Computed properties of SnGe3C (Imm2)

The starting structure is that of Ge (Fd-3m), with 1/5 of the Ge replaced by C and 1/5 of the Ge replaced by Sn in one ordered arrangement.

How was it computed?
r2SCAN: meta-GGA DFT (VASP), gave the structure
PBEsol: plane-wave DFT (VASP), relaxed for itself
MACE-MPA-0: machine-learned potential, relaxed for itself

Computing times, on virtual CPUs of a shared Intel Xeon server
Method | k-points | One run
r2SCAN (VASP) | 10×10×10 | 3.4 min on 12 CPUs
PBEsol (VASP) | 10×10×10 | 2.9 min on 8 CPUs
MACE-MPA-0 | n/a | under 1 s on 1 CPU
One run is the wall time to compute the 10-atom cell from scratch, at fixed geometry with those k-points, plus any analysis of its bands, orbitals and charges, which differs between methods.

The formation energy's elemental references include diamond-cubic C. The density of states is a broadened average over interpolated bands, and can be 20% or more from the value at the Fermi level itself.

Where are the atoms?
The crystal is orthorhombic (Imm2). Its primitive cell in JSON:
{"lattice_angstrom": [[-3.2452, 0.0, 0.0], [0.0, 0.0, -5.2616], [1.6226, -10.9618, -2.6308]], "species": ["C", "C", "Ge", "Ge", "Ge", "Ge", "Ge", "Ge", "Sn", "Sn"], "fractional": [[0.7827, 0.1941, 0.5653], [0.2173, 0.7594, 0.4347], [0.6253, 0.3288, 0.2506], [0.1313, 0.6952, 0.2626], [0.3747, 0.5794, 0.7494], [0.8687, 0.9578, 0.7374], [0.2797, 0.4189, 0.5594], [0.7203, 0.9783, 0.4406], [0.0, 0.9209, 0.0], [0.5, 0.4171, 0.0]]}

What is known of its stability?
At 0 K, MACE-MPA-0 finds it unstable, with imaginary vibration in a supercell of 80 atoms (down to 46i cm⁻¹). In r2SCAN it is unstable against its elements.

What does the calculation predict?
Property | r2SCAN | PBEsol | MACE-MPA-0
Formation energy (eV/atom) | 0.411 | 0.347 | 0.376
Volume per atom (Å³) | 18.72 | 18.43 | 19.18
Bulk modulus (GPa) | n/a | n/a | 67
Density of states at E_F (states/eV per atom) | 0.17 | 0.21 | n/a

It has no band gap in r2SCAN.